Relaxed structures: Pb4CdSTe4

Films of Pb4CdSTe4 with (11-20) faces were cut to different thicknesses. Each has the bulk's composition, and bare surfaces. Indices refer to the conventional cell of the ordered crystal (R3m). The in-plane lattice was held at the bulk's, and all atoms relaxed.

The (11-20) surface of Pb4CdSTe4 (R3m), 4.4 Å film, relaxed in r2SCAN (VASP):
20
Lattice="18.4192 0.0068 0 -1.092 7.6806 0 0 0 15.2107" pbc="T T F"
Te 14.705 0.149 6.267
Te 17.645 4.33 6.29
Te 7.244 2.28 6.49
Te 2.661 7.119 6.47
Pb 8.313 7.535 6.567
Pb 12.386 3.122 6.67
Pb 4.904 4.722 6.721
Pb 1.435 1.782 6.773
S 10.433 5.153 7.043
Cd 15.572 6.089 7.534
Cd 16.118 2.249 7.677
S 10.979 1.312 8.167
Pb 0.889 5.622 8.438
Pb 5.45 0.882 8.489
Pb 11.84 6.963 8.541
Pb 8.859 3.695 8.644
Te 3.207 3.279 8.741
Te 6.698 6.12 8.72
Te 18.191 0.49 8.921
Te 14.159 3.99 8.944

The (11-20) surface of Pb4CdSTe4 (R3m), 4.4 Å film, relaxed in PBEsol (Quantum ESPRESSO):
20
Lattice="18.1081 -0.0016 0 -1.077 7.5753 0 0 0 15.2107" pbc="T T F"
Te 14.428 0.233 6.264
Te 17.332 4.295 6.267
Te 7.095 2.237 6.426
Te 2.586 7.023 6.42
Pb 12.217 2.962 6.705
Pb 8.197 7.375 6.65
Pb 1.418 1.769 6.797
Pb 4.828 4.629 6.773
S 10.245 5.073 6.936
Cd 15.323 6.058 7.513
Cd 15.862 2.27 7.698
S 10.784 1.286 8.275
Pb 5.367 0.842 8.438
Pb 0.88 5.557 8.414
Pb 11.679 6.75 8.506
Pb 8.736 3.588 8.56
Te 3.125 3.236 8.791
Te 6.556 6.024 8.785
Te 17.87 0.507 8.944
Te 13.89 4.021 8.947

The (11-20) surface of Pb4CdSTe4 (R3m), 6.6 Å film, relaxed in r2SCAN (VASP):
30
Lattice="18.4192 0.0068 0 -1.092 7.6806 0 0 0 17.4214" pbc="T T F"
Pb 1.894 1.457 6.43
Te 7.122 2.159 6.375
Te 2.617 6.913 6.398
Te 14.945 0.689 6.495
Te 17.25 4.212 6.461
Pb 5.211 4.32 6.487
Pb 11.903 3.262 6.599
S 10.189 5.28 6.722
Pb 8.675 7.446 6.711
Cd 15.635 6.344 6.781
Te 0.106 0.487 8.711
Pb 5.268 0.662 8.711
S 10.881 1.453 8.711
Cd 16.226 2.498 8.711
Te 3.306 3.249 8.711
Pb 8.638 3.652 8.711
Te 13.733 4.305 8.711
Pb 0.707 5.495 8.711
Te 6.633 6.149 8.711
Pb 12.19 7.039 8.711
Cd 15.635 6.344 10.64
S 10.189 5.28 10.699
Pb 8.675 7.446 10.71
Pb 11.903 3.262 10.822
Te 14.945 0.689 10.926
Pb 5.211 4.32 10.934
Pb 1.894 1.457 10.992
Te 7.122 2.159 11.047
Te 17.25 4.212 10.96
Te 2.617 6.913 11.023

The (11-20) surface of Pb4CdSTe4 (R3m), 6.6 Å film, relaxed in PBEsol (Quantum ESPRESSO):
30
Lattice="18.1081 -0.0016 0 -1.077 7.5753 0 0 0 17.4214" pbc="T T F"
Pb 1.861 1.342 6.435
Te 7.032 2.119 6.432
Te 2.651 6.714 6.439
Te 14.712 0.672 6.513
Te 16.995 4.066 6.495
Pb 11.696 3.286 6.591
Pb 5.042 4.285 6.568
S 10.015 5.298 6.764
Cd 15.354 6.18 6.841
Pb 8.455 7.516 6.752
Te 0.091 0.406 8.711
Pb 5.215 0.669 8.711
S 10.759 1.515 8.711
Cd 15.929 2.38 8.711
Te 3.146 3.127 8.711
Pb 8.539 3.707 8.711
Te 13.557 4.266 8.711
Pb 0.703 5.36 8.711
Te 6.483 6.081 8.711
Pb 11.932 6.927 8.711
Cd 15.354 6.18 10.58
S 10.015 5.298 10.658
Pb 8.455 7.516 10.669
Pb 11.696 3.286 10.83
Te 14.712 0.672 10.909
Te 16.995 4.066 10.927
Pb 5.042 4.285 10.853
Pb 1.861 1.342 10.987
Te 7.032 2.119 10.99
Te 2.651 6.714 10.982

The (11-20) surface of Pb4CdSTe4 (R3m), 8.8 Å film, relaxed in r2SCAN (VASP):
40
Lattice="18.4192 0.0068 0 -1.092 7.6806 0 0 0 19.6321" pbc="T T F"
Te 14.733 0.205 6.015
Te 17.609 4.316 6.006
Te 2.664 7.107 6.178
Te 7.266 2.316 6.274
Pb 1.541 1.697 6.515
Pb 12.252 3.075 6.502
Pb 4.859 4.689 6.467
Pb 8.344 7.654 6.489
S 10.409 5.122 6.681
Cd 15.62 6.125 7.092
Cd 16.126 2.283 7.367
S 10.966 1.333 8.239
Pb 0.855 5.599 8.239
Pb 5.452 0.857 8.27
Pb 11.914 6.821 8.312
Pb 8.899 3.731 8.437
Te 3.193 3.268 8.546
Te 6.614 6.099 8.485
Te 18.214 0.469 8.631
Te 14.162 4.114 8.611
Te 14.708 0.274 11.021
Te 17.668 4.31 11.001
Te 7.16 2.259 11.147
Te 2.647 7.108 11.087
Pb 8.353 7.571 11.195
Pb 12.46 2.981 11.32
Pb 1.401 1.759 11.393
Pb 4.906 4.698 11.362
S 10.42 5.173 11.393
Cd 15.58 6.123 12.265
Cd 16.166 2.285 12.54
S 10.955 1.282 12.951
Pb 8.89 3.814 13.143
Pb 0.995 5.537 13.117
Pb 11.706 6.916 13.131
Pb 5.405 0.849 13.165
Te 6.72 6.157 13.358
Te 3.21 3.266 13.454
Te 18.155 0.475 13.626
Te 14.187 4.046 13.617

The (11-20) surface of Pb4CdSTe4 (R3m), 8.8 Å film, relaxed in PBEsol (Quantum ESPRESSO):
40
Lattice="18.1081 -0.0016 0 -1.077 7.5753 0 0 0 19.6321" pbc="T T F"
Te 17.323 4.244 6.041
Te 14.432 0.24 6.085
Te 2.595 7.003 6.201
Te 7.141 2.281 6.319
Pb 1.495 1.686 6.62
Pb 4.782 4.588 6.569
Pb 12.066 2.972 6.668
S 10.227 5.056 6.705
Pb 8.246 7.53 6.66
Cd 15.363 6.067 7.101
Cd 15.865 2.257 7.44
Pb 5.35 0.832 8.3
Pb 0.849 5.534 8.276
Pb 11.725 6.659 8.396
S 10.783 1.317 8.465
Pb 8.752 3.682 8.494
Te 6.475 6.006 8.6
Te 17.869 0.444 8.721
Te 3.119 3.221 8.664
Te 13.963 4.117 8.707
Te 14.501 0.329 10.925
Te 17.331 4.231 10.911
Te 7.014 2.218 11.032
Te 2.581 7.009 10.968
Pb 8.213 7.47 11.138
Pb 12.263 2.871 11.237
S 10.244 5.105 11.167
Pb 4.811 4.62 11.332
Pb 1.388 1.746 11.356
Cd 15.326 6.044 12.192
Cd 15.901 2.28 12.531
S 10.765 1.268 12.927
Pb 8.784 3.742 12.972
Pb 0.956 5.473 13.012
Pb 11.527 6.759 12.964
Pb 5.32 0.8 13.063
Te 6.602 6.068 13.313
Te 3.134 3.215 13.431
Te 13.893 4.028 13.547
Te 17.861 0.457 13.591
